LaFe4C4 (P42/nmc)

The starting structure is that of DyCo4B4 (P42/nmc), with Co replaced by Fe, Dy replaced by La, and B replaced by C.

VASP relaxed the atoms and the lattice in PBE, with PBE PAW potentials (C, Fe_pv, La), a 520 eV cutoff, Gaussian smearing of 0.1 eV and 5×5×4 k-points along the computed cell's own vectors. The spins are collinear and spin–orbit coupling is left out, so no moment has an orbital part. An atom's moment is the part within a sphere round it, so the atoms' moments needn't add up to the cell's. In a test, a search of spin orders like the one below ended with antiparallel spins for three in four known antiferromagnets, and with parallel ones for seven in eight ferromagnets.

Computing times, on virtual CPUs of a shared Intel Xeon server
Method | k-points | Work | Runs | Total CPU time
PBE (VASP) | 5×5×4 | 1 cell of 18 atoms, relaxed | 5 | 76 min
A total includes any relaxation, mostly from another method's geometry, and further runs for band edges, spin states, other properties or references, whose cells and meshes can differ.

The PBE formation energy is against the pure elements, each relaxed by the same method, and has no fitted corrections. In a test on known compounds, such values lay typically 0.05 eV per atom from measured enthalpies, and over 0.18 in one case of ten.

The crystal is tetragonal, P42/nmc (No. 137, origin choice 1), with a = 4.955 Å, c = 6.990 Å. These and the sites are of the conventional cell, and the computed one has 18 atoms.

Element | Site | Position | Spin moment in PBE (μB)
C | 8g | 0.3464, 0, 0.3471 | −0.01
Fe | 8g | 0, 0.2436, 0.3633 | 0.40
La | 2a | 0, 0, 0 | −0.03

Net spin moment of the 18-atom cell: PBE gives 3.03 μB
Formation energy: PBE gives 0.216 eV/atom
Volume: PBE gives 9.53 Å³ per atom

In PBE the state given has parallel spins, and no gap or one of under 0.1 eV. Its spins started with sizes of 3 μB on Fe. The crystal was first relaxed from a start with parallel spins, and two other patterns of signs were then tried at that geometry. The first state is the one given. The nearest other had antiparallel spins that cancel, and lay 7 meV per atom of Fe above it. So small a difference leaves the true order open. The relaxation kept the symmetry of the atoms and their starting spins. Any distortions of under 0.02 Å were then averaged out.

As the formation energy is positive, the crystal is unstable against its elements in this method.